Relaxed structures: ScB3N4

In ScB3N4 at 3 GPa, every Sc atom was replaced by In or Sb. Each began in the structure of ScB3N4, and the atoms and the lattice relaxed at 3 GPa within its symmetry.

InB3N4 (Imm2), at 3 GPa, relaxed in rev-vdW-DF2 (VASP):
{"group": "Imm2", "cell": {"a": 2.684, "b": 11.652, "c": 5.127}, "sites": [["B", "2b", 0, 0.5, 0.9721], ["B", "4d", 0, 0.2503, 0.7025], ["In", "2a", 0, 0, 0.9527], ["N", "2a", 0, 0, 0.5852], ["N", "2b", 0, 0.5, 0.712], ["N", "4d", 0, 0.2539, 0.3532]]}
